Crystal record: BaCdIn (C2/m)

This crystal was built from BaZnIn (C2/m) by replacing Zn by Cd.

VASP relaxed the cell in r2SCAN, with PBE PAW potentials (Cd, In_d, Ba_sv_GW), a 520 eV cutoff, Gaussian smearing of 0.1 eV. A copy was also relaxed with PBEsol (Quantum ESPRESSO) and the machine-learned potential PET-OMat-S.

Computing times, on virtual CPUs of a shared Intel Xeon server
Method | k-points | One run
r2SCAN (VASP) | 9×9×7 | not given
PBEsol (Quantum ESPRESSO) | 9×9×7 | 4.1 min on 16 CPUs
PET-OMat-S | n/a | under 1 s on 1 CPU
One run is the wall time to compute the 6-atom cell from scratch, at fixed geometry with those k-points, plus any analysis of its bands, orbitals and charges, which differs between methods.

The density of states is a broadened average over interpolated bands, and can be 20% or more from the value at the Fermi level itself.

Property | Method and value
Formation energy (eV/atom) | r2SCAN gives −0.521, PBEsol gives −0.438, PET-OMat-S gives −0.423
Volume per atom (Å³) | r2SCAN gives 32.50, PBEsol gives 30.72, PET-OMat-S gives 33.44
Bulk modulus (GPa) | PET-OMat-S gives 27
Density of states at E_F (states/eV per atom) | r2SCAN gives 0.64, PBEsol gives 0.73

It has no band gap in r2SCAN, and the states at the Fermi level are mainly In p and Cd p.

At 0 K, PET-OMat-S finds no imaginary vibration in a supercell of 48 atoms.

The crystal is monoclinic, C2/m (No. 12), with a = 12.039 Å, b = 5.230 Å, c = 8.566 Å, β = 133.7°. Its sites are Cd 4i (0.3341, 0, 0.273); In 4i (0.6611, 0, 0.103); Ba 4i (0.0435, 0, 0.299).